Tetragonal Zn4S2SeTe from first principles

This crystal was modelled from Pb4S2SeTe (P4/mmm; itself made from Pb2STe by substitution) by replacing Pb by Ge, then replacing Ge by Zn.

We optimised the atoms and lattice with plane-wave r2SCAN in VASP, keeping the symmetry. We then ran HLE17 (VASP) on the result. For comparison we relaxed it with PBEsol (VASP) and the machine-learned potential SevenNet-0.

Computing times, on virtual CPUs of a shared Intel Xeon server
Method | k-points | One run
r2SCAN (VASP) | 10×10×4 | not given
PBEsol (VASP) | 10×10×4 | not given
rSCAN (GPAW) | 10×10×4 | 4.1 min on 8 CPUs
HLE17 (VASP) | 10×10×4 | not given
HSE06 (VASP) | 6×6×2 | not given
SevenNet-0 | n/a | under 1 s on 1 CPU
One run is the wall time to compute the 8-atom cell from scratch, at fixed geometry with those k-points, plus any analysis of its bands, orbitals and charges, which differs between methods.

A machine-learned potential finds that this structure, once disturbed, distorts and gains at least 283 meV per atom. The formation energy's elemental references include the S8 molecule. Optical values are for the mean permittivity over polarisations, from direct transitions, broadened by 0.1 eV or more, and lack excitons, local fields and phonons. They have a k-mesh of their own (20×20×8), which can leave them a few per cent off. Free electrons have Gaussian fillings of 0.2 eV here, and an assumed damping of 0.1 eV. In tests on transparent crystals, the index at 589 nm was typically 11% too high in PBEsol and 6% too high in r2SCAN. In tests on known metals, the reflectance of orange or red light was typically 5 points off, but up to 30 in coloured ones such as copper and gold. In tests on known crystals, the index and extinction at 193 nm were typically 0.1 off, and at times 0.6. HLE17 is the meta-GGA TPSS with its exchange raised by a quarter and its correlation halved, for band gaps. The density of states is a broadened average over interpolated bands, and can be 20% or more from the value at the Fermi level itself.

The crystal is tetragonal (P4/mmm). Its primitive cell in extended XYZ format, in Å:
8
Lattice="3.7721 0 0 0 3.7721 0 0 0 10.6217" pbc="T T T"
S 0 0 2.548
S 0 0 8.074
Se 1.886 1.886 0
Te 1.886 1.886 5.311
Zn 0 0 0
Zn 1.886 1.886 2.521
Zn 0 0 5.311
Zn 1.886 1.886 8.101

Property | r2SCAN | PBEsol | SevenNet-0 | HLE17
Formation energy (eV/atom) | −0.445 | −0.340 | −0.348 | n/a
Volume per atom (Å³) | 18.89 | 18.37 | 19.42 | n/a
Reflectance at 589 nm (%) | 30.9 | 34.3 | n/a | n/a
Refractive index at 589 nm | 3.48 | 3.77 | n/a | n/a
Extinction coefficient at 193 nm | 2.22 | 2.13 | n/a | n/a
Density of states at E_F (states/eV per atom) | 0.17 | 0.27 | n/a | 0.10

It has no band gap in r2SCAN.

At 0 K, SevenNet-0 finds it unstable, with imaginary vibration at the zone centre (down to 121i cm⁻¹).